Relaxed structures: W3Mo

One point defect at a time was put into W3Mo: Mo vacancy; C interstitial. The perfect cell has 36 atoms. Its lattice was held, and the atoms relaxed.

A neutral Mo vacancy in W3Mo (Cmmm), 36-atom cell, relaxed in PBE:
{"group": "Cmmm", "cell": {"a": 9.522, "b": 13.486, "c": 9.002}, "sites": [["Mo", "4h", 0.1686, 0.5, 0.5], ["Mo", "4j", 0, 0.3328, 0.5], ["Mo", "8q", 0.1667, 0.167, 0.5], ["W", "2a", 0, 0, 0], ["W", "4g", 0.1681, 0.5, 0], ["W", "4i", 0, 0.3331, 0], ["W", "4l", 0, 0.5, 0.2512], ["W", "8n", 0, 0.1658, 0.2526], ["W", "8o", 0.1649, 0, 0.2523], ["W", "8p", 0.1665, 0.1669, 0], ["W", "16r", 0.1672, 0.334, 0.2506]]}

A neutral C interstitial in W3Mo (Cmmm), 36-atom cell, relaxed in PBE:
37
Lattice="4.7608 -6.7429 0 4.7608 6.7429 0 0 0 9.0018" pbc="T T T"
W 4.768 -4.452 0.028
W 6.348 -2.218 0.021
W 4.767 0.049 0.023
W 7.929 0.049 0.023
W 3.167 2.291 0.028
W 6.348 2.296 0.03
W 3.202 -2.197 0.077
W 1.587 0.083 0.081
W 4.732 4.546 0.077
W 3.199 -4.486 2.244
W 6.348 -0.027 2.23
W 4.735 2.257 2.244
W 4.767 -6.731 2.296
W 6.348 -4.465 2.295
W 1.587 -2.236 2.29
W 4.768 -2.232 2.289
W 7.928 -2.232 2.289
W 3.168 0.012 2.296
Mo 6.348 2 4.296
Mo 4.765 -4.479 4.514
Mo 6.348 -2.239 4.531
Mo 1.587 0.049 4.547
Mo 4.737 -0.028 4.519
Mo 7.959 -0.028 4.519
Mo 3.17 2.264 4.514
Mo 3.135 -2.253 4.558
Mo 4.799 4.49 4.558
C 6.348 3.392 5.635
W 4.733 -6.65 6.785
W 3.138 -4.422 6.754
W 6.348 -4.439 6.777
W 4.762 -2.198 6.792
W 7.933 -2.198 6.792
W 6.348 0.021 6.763
W 3.202 0.093 6.785
W 4.797 2.321 6.754
W 1.587 -1.969 7.016
